Crystal record: PdIn2F5 (P4/mmm)

PdIn2F5 was derived from PdTl2F5 (P4/mmm) by replacing Tl by In.

How was it computed?
The geometry is from r2SCAN (VASP, 520 eV cutoff) under symmetry constraints. Values from PBEsol (Quantum ESPRESSO) and the machine-learned potential SevenNet-l3i5 follow a separate relaxation.

Computing times, on virtual CPUs of a shared Intel Xeon server
Method | k-points | One run
r2SCAN (VASP) | 6×6×8 | not given
r2SCAN (GPAW) | 6×6×8 | 2.6 min on 8 CPUs
PBEsol (Quantum ESPRESSO) | 6×6×8 | not given
OFR2 (VASP) | 6×6×8 | not given
SevenNet-l3i5 | n/a | under 1 s on 1 CPU
PBEsol+DMFT (w2dynamics) | 8×6×6 | not given
One run is the wall time to compute the 8-atom cell from scratch, at fixed geometry with those k-points, plus any analysis of its bands, orbitals and charges, which differs between methods. DMFT's k-points and times are for primitive cells, which can have fewer atoms, and one run covers its bands and all the iterations of its loop.

A machine-learned potential finds that this structure, once disturbed, distorts and gains at least 10 meV per atom. The density of states is a broadened average over interpolated bands, and can be 20% or more from the value at the Fermi level itself.

What does the calculation predict?
Property | r2SCAN | PBEsol | SevenNet-l3i5
Formation energy (eV/atom) | −1.625 | −1.419 | −1.543
Volume per atom (Å³) | 18.67 | 18.42 | 18.70
Density of states at E_F (states/eV per atom) | 0.07 | 0.07 | n/a

It has no band gap in r2SCAN, and the states at the Fermi level are mainly Pd d and F p. The hybrid HSE06 in the program VASP has no result, as it failed a test of convergence. Dynamical mean-field theory (PBEsol+DMFT in w2dynamics; U = 5.2 eV and J = 0.7 eV on Pd d; a static U of 12 eV on F p) describes the paramagnet at 600 K. Such results depend on U and J, and some true Mott insulators stay metals. The paramagnet is a metal whose carriers scatter off the localised d electrons of Pd, so no mass enhancement is given. It has unscreened d moments of up to 1.7 μB.

What is known of its stability?
At 0 K, SevenNet-l3i5 finds it unstable against strain.

Where are the atoms?
data_PdIn2F5
_symmetry_space_group_name_H-M 'P4/mmm'
_symmetry_Int_Tables_number 123
_cell_length_a 5.938
_cell_length_b 5.938
_cell_length_c 4.236
_cell_angle_alpha 90
_cell_angle_beta 90
_cell_angle_gamma 90
loop_
_atom_site_label
_atom_site_fract_x
_atom_site_fract_y
_atom_site_fract_z
F1 0 0 0.5
F2 0.2337 0.2337 0
Pd1 0 0 0
In1 0 0.5 0.5